Relaxed structures: Li4CaN2

Biaxial strain was applied to Li4CaN2 in the (001) plane. Positive strain is tensile. Indices refer to the conventional cell of the ordered crystal (I41/amd). The atoms and the rest of the lattice relaxed, so that the only stress is the imposed one.

Li4CaN2 (I41/amd), -2.4% biaxial strain in the (001) plane, relaxed in PBEsol (VASP):
{"group": "I4_1/amd", "origin": 2, "cell": {"a": 3.649, "c": 25.612}, "sites": [["Ca", "4a", 0, 0.25, 0.875], ["Li", "8e", 0, 0.25, 0.3077], ["Li", "8e", 0, 0.25, 0.7723], ["N", "8e", 0, 0.25, 0.0604]]}

Li4CaN2 (I41/amd), -1.2% biaxial strain in the (001) plane, relaxed in PBEsol (VASP):
{"group": "I4_1/amd", "origin": 2, "cell": {"a": 3.694, "c": 25.46}, "sites": [["Ca", "4b", 0, 0.25, 0.375], ["Li", "8e", 0, 0.25, 0.2719], ["Li", "8e", 0, 0.25, 0.8084], ["N", "8e", 0, 0.25, 0.1894]]}

Li4CaN2 (I41/amd), +1.2% biaxial strain in the (001) plane, relaxed in PBEsol (VASP):
{"group": "I4_1/amd", "origin": 2, "cell": {"a": 3.783, "c": 25.168}, "sites": [["Ca", "4a", 0, 0.25, 0.875], ["Li", "8e", 0, 0.25, 0.3097], ["Li", "8e", 0, 0.25, 0.771], ["N", "8e", 0, 0.25, 0.0611]]}

Li4CaN2 (I41/amd), +2.4% biaxial strain in the (001) plane, relaxed in PBEsol (VASP):
{"group": "I4_1/amd", "origin": 2, "cell": {"a": 3.828, "c": 25.03}, "sites": [["Ca", "4b", 0, 0.25, 0.375], ["Li", "8e", 0, 0.25, 0.2705], ["Li", "8e", 0, 0.25, 0.8105], ["N", "8e", 0, 0.25, 0.1885]]}

Li4CaN2 (I41/amd), +2.4% biaxial strain in the (001) plane, other dimensions held, relaxed in PBEsol (VASP):
{"group": "I4_1/amd", "origin": 2, "cell": {"a": 3.828, "c": 25.311}, "sites": [["Ca", "4b", 0, 0.25, 0.375], ["Li", "8e", 0, 0.25, 0.2707], ["Li", "8e", 0, 0.25, 0.8102], ["N", "8e", 0, 0.25, 0.1887]]}
